Tetragonal TiNi2SiGe from first principles

TiNi2SiGe was modelled from TiNi2Si2 (I4/mmm) by making a 2 + 2 superlattice of Si and Ge (001) planes (on the ordered crystal's own axes).

Method
r2SCAN: meta-GGA DFT (VASP), gave the structure
MACE-MPA-0: machine-learned potential, relaxed for itself

Computing times, on virtual CPUs of a shared AMD EPYC server
Method | k-points | One run
r2SCAN (VASP) | 8×8×3 | not given
r2SCAN (GPAW) | 8×8×3 | 5.8 min on 8 CPUs
r2SCAN-L (VASP) | 8×8×3 | not given
MACE-MPA-0 | n/a | under 1 s on 1 CPU
One run is the wall time to compute the 10-atom cell from scratch, at fixed geometry with those k-points, plus any analysis of its bands, orbitals and charges, which differs between methods.

The properties listed below are for a state with no moment on Ni. The density of states is a broadened average over interpolated bands, and can be 20% or more from the value at the Fermi level itself.

Structure
The crystal is tetragonal (P4/mmm). Its primitive cell in POSCAR format:
TiNi2SiGe
1.0
3.6321 0 0
0 3.6321 0
0 0 10.0829
Ge Si Ti Ni
2 2 2 4
Direct
0 0 0.3824
0 0 0.6176
0.5 0.5 0.8879
0.5 0.5 0.1121
0 0 0
0.5 0.5 0.5
0.5 0 0.2403
0 0.5 0.7597
0 0.5 0.2403
0.5 0 0.7597

Properties
Property | r2SCAN | MACE-MPA-0
Formation energy (eV/atom) | −0.517 | −0.550
Volume per atom (Å³) | 13.30 | 13.62
Bulk modulus (GPa) | n/a | 174
Density of states within 0.4 eV of E_F (states/eV per atom) | 0.70 | n/a

It has no band gap in r2SCAN, and the states at the Fermi level are mainly Ni d and Ti d.

Stability
At 0 K, MACE-MPA-0 finds no imaginary vibration in a supercell of 40 atoms.